Ni3HgC (Pm-3m)

Ni3HgC was built from Fe3HgC (Pm-3m; itself made from Mn3ZnC by substitution) by replacing Fe by Ni.

How was it computed?
The geometry is from PBE (VASP, 520 eV cutoff) under symmetry constraints. Values from the machine-learned potential PET-OMat-S, LAK (VASP) and LDA (Quantum ESPRESSO) follow a separate relaxation.

Computing times, on virtual CPUs of a shared server
Method | k-points | One run
PBE (VASP) | 9×9×9 | not given
LDA (Quantum ESPRESSO) | 9×9×9 | 2.3 min on 1 CPU
LAK (VASP) | 9×9×9 | not given
PET-OMat-S | n/a | under 1 s on 1 CPU
One run is the wall time to compute the 5-atom cell from scratch, at fixed geometry with those k-points, plus any analysis of its bands, orbitals and charges, which differs between methods.

The density of states is a broadened average over interpolated bands, and can be 20% or more from the value at the Fermi level itself. The properties listed below are for a state with no moment on Ni. The formation energy's elemental references include diamond-cubic C.

Where are the atoms?
The crystal is cubic (Pm-3m). Its primitive cell in extended XYZ format, in Å:
5
Lattice="3.8839 0 0 0 3.8839 0 0 0 3.8839" pbc="T T T"
C 1.942 1.942 1.942
Ni 0 1.942 1.942
Ni 1.942 1.942 0
Ni 1.942 0 1.942
Hg 0 0 0

What does the calculation predict?
Property | Method and value
Formation energy (eV/atom) | PBE gives 0.092, PET-OMat-S gives 0.102, LDA gives 0.026
Volume per atom (Å³) | PBE gives 11.72, PET-OMat-S gives 11.61, LAK gives 12.00, LDA gives 10.88
Bulk modulus (GPa) | PBE gives 189, PET-OMat-S gives 190
Density of states at E_F (states/eV per atom) | PBE gives 0.81, LAK gives 0.80, LDA gives 0.74
Shear modulus (GPa) | PBE gives 59, PET-OMat-S gives 55
Highest phonon at Γ (cm⁻¹) | PBE gives 481, PET-OMat-S gives 478

It has no band gap in PBE, and the states at the Fermi level are mainly Ni d.

What is known of its stability?
At 0 K, PBE finds no imaginary vibration at the zone centre. In PBE it is unstable against its elements.